Relaxed structures: YNpSb2

Films of YNpSb2 with (110) faces were cut to different thicknesses. Each has the bulk's composition, and bare surfaces. Indices refer to the conventional cell of the ordered crystal (P4/mmm). On the cubic axes of the simpler crystal in which Y and Np aren't told apart, (110) is of the type {100}. The in-plane lattice was held at the bulk's, and all atoms relaxed.

YNpSb2 (P4/mmm), spin-polarized, relaxed in MS1 (VASP):
{"group": "P4/mmm", "cell": {"a": 4.372, "c": 6.172}, "sites": [["Np", "1d", 0.5, 0.5, 0.5], ["Sb", "1b", 0, 0, 0.5], ["Sb", "1c", 0.5, 0.5, 0], ["Y", "1a", 0, 0, 0]]}

The (110) surface of YNpSb2 (P4/mmm), 6.1 Å film, spin-polarized, relaxed in PBEsol (our DFT code):
8
Lattice="6.0981 0 0 0 6.1174 0 0 0 16.0587" pbc="T T F"
Sb 3.049 3.059 6.239
Sb 0 0 6.309
Y 0 3.059 6.7
Np 3.049 0 6.759
Np 3.049 3.059 9.3
Y 0 0 9.359
Sb 0 3.059 9.75
Sb 3.049 0 9.82

The (110) surface of YNpSb2 (P4/mmm), 6.1 Å film, spin-polarized, relaxed in r2SCAN (VASP):
8
Lattice="6.2607 0 0 0 6.2854 0 0 0 16.0587" pbc="T T F"
Sb 0 0 6.318
Sb 3.13 3.143 6.311
Np 3.13 0 6.626
Y 0 3.143 6.661
Y 0 0 9.398
Np 3.13 3.143 9.433
Sb 3.13 0 9.748
Sb 0 3.143 9.741

The (110) surface of YNpSb2 (P4/mmm), 6.1 Å film, spin-polarized, relaxed in MS1 (VASP):
8
Lattice="6.172 0 0 0 6.1834 0 0 0 16.0587" pbc="T T F"
Sb 0 0 6.294
Sb 3.086 3.092 6.26
Np 3.086 0 6.721
Y 0 3.092 6.668
Np 3.086 3.092 9.338
Y 0 0 9.391
Sb 3.086 0 9.799
Sb 0 3.092 9.765
